Computed properties of Ti2CuAl9 (P-3m1)

This crystal was built from Ag2CuAl9 (P-3m1; itself made from AgAl3 by substitution) by replacing Ag by Ti.

How was it computed?
Structure relaxed by r2SCAN in our DFT code. Relaxed separately: the hybrid HSE06 (our DFT code).

Computing times, on virtual CPUs of a shared AMD EPYC server
Method | k-points | One run
r2SCAN (our DFT code) | 7×7×5 | 28 s on 1 CPU
r2SCAN-L (VASP) | 7×7×5 | not given
r2SCAN+SOC (our DFT code) | 7×7×5 | 66 s on 1 CPU
HSE06 (our DFT code) | 7×7×5 | 30 s on 6 CPUs
HSE12s (our DFT code) | 7×7×5 | 30 s on 6 CPUs
One run is the wall time to compute the 12-atom cell from scratch, at fixed geometry with those k-points, plus any analysis of its bands, orbitals and charges, which differs between methods.

The resistivity is only the part that phonons cause in a perfect, ordered crystal, by the Boltzmann equation with harmonic phonons and no thermal expansion. In tests, half of 74 compounds measured 1.1 to 2 times r2SCAN's value, or 1.2 to 2.1 times PBEsol's, in part from their defects. A quarter measured more, carbides often several times as much, and a few about a third less than was computed. The mean over directions is the inverse of the mean conductivity, and is near a polycrystal's value. HSE06 tends to make a metal's bands too wide and its moments too large, so a GGA is often nearer to measurement.

Where are the atoms?
The crystal is trigonal (P-3m1). Its primitive cell in extended XYZ format, in Å:
12
Lattice="5.5303 0 0 -2.7652 4.7894 0 0 0 6.9488" pbc="T T T"
Al -1.395 3.998 2.299
Al -1.383 2.395 0
Al 2.765 0 0
Al 1.383 2.395 0
Al 1.371 0.791 4.649
Al 2.765 3.207 4.649
Al 4.16 0.791 4.649
Al 1.395 3.998 2.299
Al 0 1.583 2.299
Cu 0 0 0
Ti 0 3.193 4.618
Ti 2.765 1.596 2.331

What is known of its stability?
At 0 K, r2SCAN finds no imaginary vibration in a supercell of 96 atoms, though the machine-learned potential PET-OMat-S finds it unstable, with imaginary vibration at the zone centre (down to 69i cm⁻¹).

What does the calculation predict?
Property | Method and value
Formation energy (eV/atom) | r2SCAN gives −0.276, HSE06 gives −0.277
Volume per atom (Å³) | r2SCAN gives 15.34, HSE06 gives 15.48
Resistivity from phonons at 300 K (mean over directions), in μΩ cm | r2SCAN gives 16.7
Bulk modulus (GPa) | HSE06 gives 108

It has no band gap in r2SCAN, and the states at the Fermi level are mainly Ti d and Al p. It has none in HSE06 or HSE12s either. The force field EAM disagrees on the bulk modulus, giving 71 GPa.